Relaxed structures: KMgCuS2

Shear strain was applied to KMgCuS2 between [001] and [010]. The strain is the decrease of the right angle between them, in hundredths of a radian. Indices refer to the conventional cell of the ordered crystal (P2/c). Only the atoms relaxed in the strained cells.

KMgCuS2 (P2/c), relaxed in PBEsol:
{"group": "P2/c", "cell": {"a": 7.076, "b": 5.265, "c": 6.439, "beta": 106.5}, "sites": [["Cu", "2b", 0.5, 0.5, 0], ["K", "2e", 0, 0.2769, 0.25], ["Mg", "2f", 0.5, 0.0046, 0.75], ["S", "4g", 0.2772, 0.2165, 0.9324]]}

KMgCuS2 (P2/c), +1.5% shear strain between [001] and [010], relaxed in r2SCAN:
{"group": "P-1", "cell": {"a": 5.381, "b": 6.437, "c": 7.121, "alpha": 73.22, "beta": 89.75, "gamma": 89.14}, "sites": [["Cu", "1f", 0.5, 0, 0.5], ["Cu", "1h", 0.5, 0.5, 0.5], ["K", "2i", 0.2762, 0.2508, 0.9984], ["Mg", "2i", 0.0046, 0.7502, 0.5001], ["S", "2i", 0.2159, 0.5657, 0.2818], ["S", "2i", 0.2161, 0.9299, 0.7186]]}

KMgCuS2 (P2/c), +1.5% shear strain between [001] and [010], relaxed in PBEsol:
{"group": "P-1", "cell": {"a": 5.265, "b": 6.439, "c": 7.076, "alpha": 73.5, "beta": 89.76, "gamma": 89.14}, "sites": [["Cu", "1f", 0.5, 0, 0.5], ["Cu", "1h", 0.5, 0.5, 0.5], ["K", "2i", 0.2769, 0.2507, 0.9984], ["Mg", "2i", 0.0046, 0.7501, 0.5001], ["S", "2i", 0.2165, 0.5654, 0.2774], ["S", "2i", 0.2165, 0.9303, 0.723]]}

KMgCuS2 (P2/c), +3% shear strain between [001] and [010], relaxed in r2SCAN:
{"group": "P-1", "cell": {"a": 5.381, "b": 6.438, "c": 7.121, "alpha": 73.22, "beta": 89.51, "gamma": 88.28}, "sites": [["Cu", "1f", 0.5, 0, 0.5], ["Cu", "1h", 0.5, 0.5, 0.5], ["K", "2i", 0.2763, 0.2515, 0.9968], ["Mg", "2i", 0.0046, 0.7503, 0.5002], ["S", "2i", 0.2159, 0.5634, 0.282], ["S", "2i", 0.2162, 0.9277, 0.7188]]}

KMgCuS2 (P2/c), +3% shear strain between [001] and [010], relaxed in PBEsol:
{"group": "P-1", "cell": {"a": 5.265, "b": 6.44, "c": 7.076, "alpha": 73.5, "beta": 89.51, "gamma": 88.28}, "sites": [["Cu", "1f", 0.5, 0, 0.5], ["Cu", "1h", 0.5, 0.5, 0.5], ["K", "2i", 0.277, 0.2513, 0.9969], ["Mg", "2i", 0.0046, 0.7503, 0.5003], ["S", "2i", 0.2165, 0.5633, 0.2777], ["S", "2i", 0.2167, 0.9282, 0.7231]]}

KMgCuS2 (P2/c), +4.5% shear strain between [001] and [010], relaxed in r2SCAN:
{"group": "P-1", "cell": {"a": 5.382, "b": 6.438, "c": 7.122, "alpha": 73.22, "beta": 89.26, "gamma": 87.42}, "sites": [["Cu", "1f", 0.5, 0, 0.5], ["Cu", "1h", 0.5, 0.5, 0.5], ["K", "2i", 0.2765, 0.2525, 0.9952], ["Mg", "2i", 0.0045, 0.7504, 0.5003], ["S", "2i", 0.216, 0.5612, 0.2823], ["S", "2i", 0.2164, 0.9256, 0.7189]]}

KMgCuS2 (P2/c), +4.5% shear strain between [001] and [010], relaxed in PBEsol:
{"group": "P-1", "cell": {"a": 5.266, "b": 6.441, "c": 7.076, "alpha": 73.5, "beta": 89.27, "gamma": 87.42}, "sites": [["Cu", "1f", 0.5, 0, 0.5], ["Cu", "1h", 0.5, 0.5, 0.5], ["K", "2i", 0.2771, 0.252, 0.9953], ["Mg", "2i", 0.0046, 0.7504, 0.5005], ["S", "2i", 0.2165, 0.5611, 0.278], ["S", "2i", 0.2168, 0.9261, 0.7232]]}
